Tetragonal Sr3VSnO7 from first principles

The starting structure is that of Sr3MnFeO7 (I4mm), with Fe replaced by V, and Mn replaced by Sn.

Method
VASP relaxed the atoms and the lattice in PBE+U, with PBE PAW potentials (O, V_pv, Sr_sv, Sn_d), a 520 eV cutoff, Gaussian smearing of 0.05 eV, U = 3.25 eV on V d and 4×4×4 k-points along the computed cell's own vectors. r2SCAN was run once at that geometry, with no U, from the same starting spins. The spins are collinear and spin–orbit coupling is left out, so no moment has an orbital part. An atom's moment is the part within a sphere round it, so the atoms' moments needn't add up to the cell's. In a test, such moments on V to Ni lay typically 0.2 to 0.4 μB from measured ordered moments. In a test, a search of spin orders like the one below ended with antiparallel spins for three in four known antiferromagnets, and with parallel ones for seven in eight ferromagnets.

Computing times, on virtual CPUs of a shared server
Method | k-points | Work | Runs | Total CPU time
PBE+U (VASP) | 4×4×4 | 1 cell of 24 atoms, relaxed | 8 | 3.4 h
r2SCAN (VASP) | 4×4×4 | 1 cell of 24 atoms, fixed geometry | 1 | 81 min
A total includes any relaxation, mostly from another method's geometry, and further runs for band edges, spin states, other properties or references, whose cells and meshes can differ.

A machine-learned potential finds that the relaxed structure, once disturbed, distorts and gains about 12 meV per atom or more. The PBE+U formation energy is against the pure elements, each relaxed by the same method but with no U on V. It includes the fitted corrections of Wang et al. (2021) that the Materials Project uses: −0.687 eV for each O and −1.700 eV for each V. In a test on known compounds, such values lay typically 0.05 eV per atom from measured enthalpies, and over 0.18 in one case of ten. It doesn't show whether the crystal is stable against other compounds.

Structure
The crystal is tetragonal (I4mm). Its 24-atom cell in fractional coordinates:
a, b, c = 5.733, 5.733, 10.588 Å; α, β, γ = 74.29°, 90°, 90°
O 0.5 0.1911 0.6177
O 0.5 0.7999 0.4002
O 0.5 0.005 0.99
O 0.75 0.8474 0.8053
O 0.25 0.8474 0.8053
O 0.25 0.1539 0.1923
O 0.75 0.1539 0.1923
O 0 0.6912 0.6177
O 0 0.2999 0.4002
O 0 0.505 0.99
O 0.25 0.3474 0.8053
O 0.75 0.3474 0.8053
O 0.75 0.6539 0.1923
O 0.25 0.6539 0.1923
V 0.5 0.0994 0.8012
V 0 0.5994 0.8012
Sr 0.5 0.6794 0.6411
Sr 0.5 0.3132 0.3736
Sr 0.5 0.5073 0.9854
Sr 0 0.1794 0.6411
Sr 0 0.8132 0.3736
Sr 0 0.0073 0.9854
Sn 0.5 0.9022 0.1956
Sn 0 0.4022 0.1956

Spin moments in μB, in the same order of atoms:
PBE+U: −0.04 0.00 −0.02 0.00 0.00 0.00 0.00 0.04 0.00 0.02 0.00 0.00 0.00 0.00 0.98 −0.98 0.00 0.00 0.00 0.00 0.00 0.00 0.00 0.00
r2SCAN: −0.04 0.00 −0.03 0.00 0.00 0.00 0.00 0.04 0.00 0.03 0.00 0.00 0.00 0.00 0.94 −0.94 0.00 0.00 0.00 0.00 0.00 0.00 0.00 0.00

Results
Property | Method and value
Net spin moment of the 24-atom cell | PBE+U gives 0.00 μB, r2SCAN gives 0.00 μB
Formation energy | PBE+U gives −2.833 eV/atom
Volume | PBE+U gives 13.96 Å³ per atom

In PBE+U the state given has antiparallel spins that cancel, and a gap at the computed k-points. Its spins started with sizes of 3 μB on V. The cell was doubled to hold this order. The crystal was first relaxed from a start with parallel spins, and two other patterns of signs were then tried at that geometry. The lower lay 38 meV per atom of V below the first state, so it was relaxed in its turn and is the one given. The first had parallel spins, with a net moment of 2.00 μB for this cell. An order that wasn't tried may lie lower. The relaxation kept the symmetry of the atoms and their starting spins. Any distortions of under 0.02 Å were then averaged out.